Relaxed structures: InAl2B2As5

Shear strain was applied to InAl2B2As5 between [11-20] and [0001]. The strain is the decrease of the right angle between them, in hundredths of a radian. Indices refer to the conventional cell of the ordered crystal (R3m). Only the atoms relaxed in the strained cells.

InAl2B2As5 (R3m), +1.12% shear strain between [11-20] and [0001], relaxed in r2SCAN (our DFT code):
10
Lattice="-1.9094 -0.0106 -3.3071 -1.9094 -0.0106 3.3071 1.9997 16.0385 1.1024" pbc="T T T"
Al 0.066 15.778 -2.204
In -1.886 3.385 -1.103
As -1.861 6.006 -1.102
As 0.027 2.164 0
Al 0.048 9.664 0
As 0.068 12.123 0
B -1.859 6.646 1.102
As -1.859 8.723 1.102
B 0.07 12.777 2.205
As 0.068 14.851 2.205

InAl2B2As5 (R3m), +1.12% shear strain between [11-20] and [0001], relaxed in PBEsol (our DFT code):
10
Lattice="-1.8978 -0.0106 -3.2872 -1.8978 -0.0106 3.2872 1.9876 16.0415 1.0957" pbc="T T T"
Al 0.059 15.78 -2.191
In -1.865 3.411 -1.096
As -1.849 6.021 -1.096
As 0.036 2.167 -0.001
Al 0.047 9.677 0
As 0.066 12.136 0
B -1.848 6.64 1.096
As -1.849 8.709 1.096
B 0.066 12.762 2.192
As 0.061 14.832 2.192

InAl2B2As5 (R3m), +1.12% shear strain between [11-20] and [0001], relaxed in r2SCAN+D3(BJ) (our DFT code):
10
Lattice="-1.8998 -0.0106 -3.2905 -1.8998 -0.0106 3.2905 1.9896 15.9805 1.0968" pbc="T T T"
Al 0.064 15.723 -2.193
In -1.875 3.378 -1.097
As -1.851 5.985 -1.097
As 0.029 2.154 -0.001
Al 0.048 9.632 0
As 0.067 12.079 0
B -1.849 6.62 1.097
As -1.85 8.69 1.097
B 0.069 12.728 2.194
As 0.066 14.796 2.194

InAl2B2As5 (R3m), +2.25% shear strain between [11-20] and [0001], relaxed in r2SCAN (our DFT code):
10
Lattice="-1.9094 -0.0213 -3.3071 -1.9094 -0.0213 3.3071 2.0908 16.0492 1.1024" pbc="T T T"
In -1.863 3.374 -1.104
As -1.813 5.995 -1.103
As 0.054 2.163 -0.002
Al 0.097 9.665 0
As 0.137 12.124 0.001
B -1.808 6.635 1.102
As -1.809 8.712 1.102
Al 2.043 15.8 1.103
B 0.141 12.777 2.206
As 0.136 14.851 2.206

InAl2B2As5 (R3m), +2.25% shear strain between [11-20] and [0001], relaxed in PBEsol (our DFT code):
10
Lattice="-1.8978 -0.0214 -3.2872 -1.8978 -0.0214 3.2872 2.0782 16.0522 1.0957" pbc="T T T"
In -1.832 3.4 -1.098
As -1.799 6.011 -1.096
As 0.073 2.165 -0.002
Al 0.094 9.677 0
As 0.132 12.136 0.002
B -1.797 6.629 1.095
As -1.8 8.699 1.096
Al 2.017 15.802 1.097
B 0.133 12.762 2.193
As 0.123 14.833 2.193

InAl2B2As5 (R3m), +2.25% shear strain between [11-20] and [0001], relaxed in r2SCAN+D3(BJ) (our DFT code):
10
Lattice="-1.8998 -0.0213 -3.2905 -1.8998 -0.0213 3.2905 2.0803 15.9912 1.0968" pbc="T T T"
In -1.85 3.367 -1.099
As -1.802 5.974 -1.097
As 0.058 2.153 -0.002
Al 0.096 9.632 0
As 0.135 12.079 0.001
B -1.798 6.609 1.097
As -1.8 8.68 1.097
Al 2.029 15.745 1.098
B 0.139 12.728 2.195
As 0.132 14.796 2.195

InAl2B2As5 (R3m), +2.25% shear strain between [11-20] and [0001], relaxed in LDA (CP2K):
10
Lattice="-1.8862 -0.0212 -3.267 -1.8862 -0.0212 3.267 2.0654 15.909 1.089" pbc="T T T"
In -1.826 3.366 -1.091
As -1.789 5.959 -1.089
As 0.066 2.143 -0.002
Al 0.095 9.589 0
As 0.132 12.025 0.001
B -1.786 6.573 1.089
As -1.787 8.63 1.089
Al 2.008 15.654 1.09
B 0.134 12.648 2.179
As 0.125 14.705 2.179

InAl2B2As5 (R3m), +3.38% shear strain between [11-20] and [0001], relaxed in r2SCAN (our DFT code):
10
Lattice="-1.9094 -0.0321 -3.3071 -1.9094 -0.0321 3.3071 2.1819 16.0599 1.1024" pbc="T T T"
In -1.839 3.363 -1.106
As -1.764 5.984 -1.103
As 0.081 2.162 -0.004
Al 0.145 9.665 0
As 0.205 12.123 0.002
B -1.757 6.625 1.102
As -1.759 8.701 1.102
Al 2.11 15.811 1.104
B 0.212 12.778 2.207
As 0.204 14.851 2.207

InAl2B2As5 (R3m), +3.38% shear strain between [11-20] and [0001], relaxed in PBEsol (our DFT code):
10
Lattice="-1.8978 -0.0321 -3.2872 -1.8978 -0.0321 3.2872 2.1688 16.0629 1.0957" pbc="T T T"
In -1.797 3.388 -1.102
As -1.75 6 -1.097
As 0.11 2.163 -0.005
Al 0.141 9.677 0
As 0.198 12.137 0.003
B -1.746 6.619 1.095
As -1.75 8.688 1.095
Al 2.075 15.813 1.099
B 0.2 12.763 2.195
As 0.183 14.833 2.194

InAl2B2As5 (R3m), +3.38% shear strain between [11-20] and [0001], relaxed in r2SCAN+D3(BJ) (our DFT code):
10
Lattice="-1.8998 -0.032 -3.2905 -1.8998 -0.032 3.2905 2.171 16.0019 1.0968" pbc="T T T"
In -1.825 3.356 -1.101
As -1.753 5.963 -1.097
As 0.088 2.152 -0.004
Al 0.144 9.633 0
As 0.203 12.079 0.002
B -1.747 6.599 1.096
As -1.75 8.669 1.097
Al 2.093 15.756 1.099
B 0.208 12.729 2.196
As 0.198 14.796 2.196

InAl2B2As5 (R3m), +3.38% shear strain between [11-20] and [0001], relaxed in LDA (CP2K):
10
Lattice="-1.8862 -0.0318 -3.267 -1.8862 -0.0318 3.267 2.1555 15.9196 1.089" pbc="T T T"
In -1.795 3.355 -1.094
As -1.74 5.949 -1.089
As 0.101 2.141 -0.004
Al 0.143 9.589 0
As 0.198 12.025 0.003
B -1.735 6.562 1.089
As -1.738 8.62 1.089
Al 2.068 15.665 1.091
B 0.2 12.648 2.181
As 0.187 14.706 2.18
